Relaxed structures: ScCu2InO4

One point defect at a time was put into ScCu2InO4: In-on-Sc antisite; In vacancy. The perfect cell has 32 atoms. Its lattice was held, and the atoms relaxed.

A neutral In-on-Sc antisite in ScCu2InO4 (P-3m1), 32-atom cell, relaxed in PBEsol (Quantum ESPRESSO):
{"group": "P-3m1", "cell": {"a": 6.49, "c": 11.421}, "sites": [["Cu", "2d", "1/3", "2/3", 0.7452], ["Cu", "6i", 0.1708, 0.3417, 0.2532], ["In", "1a", 0, 0, 0], ["In", "1b", 0, 0, 0.5], ["In", "3e", 0, 0.5, 0], ["O", "2d", "1/3", "2/3", 0.5867], ["O", "2d", "1/3", "2/3", 0.905], ["O", "6i", 0.1668, 0.3336, 0.0939], ["O", "6i", 0.1706, 0.3411, 0.4113], ["Sc", "3f", 0, 0.5, 0.5]]}

A neutral In vacancy in ScCu2InO4 (P-3m1), 32-atom cell, spin-polarized, relaxed in PBEsol (Quantum ESPRESSO):
{"group": "P-3m1", "cell": {"a": 6.49, "c": 11.421}, "sites": [["Cu", "2d", "1/3", "2/3", 0.7438], ["Cu", "6i", 0.1935, 0.3871, 0.2551], ["In", "3e", 0, 0.5, 0], ["O", "2d", "1/3", "2/3", 0.5857], ["O", "2d", "1/3", "2/3", 0.9007], ["O", "6i", 0.1666, 0.3332, 0.4131], ["O", "6i", 0.1808, 0.3617, 0.1017], ["Sc", "1b", 0, 0, 0.5], ["Sc", "3f", 0, 0.5, 0.5]]}
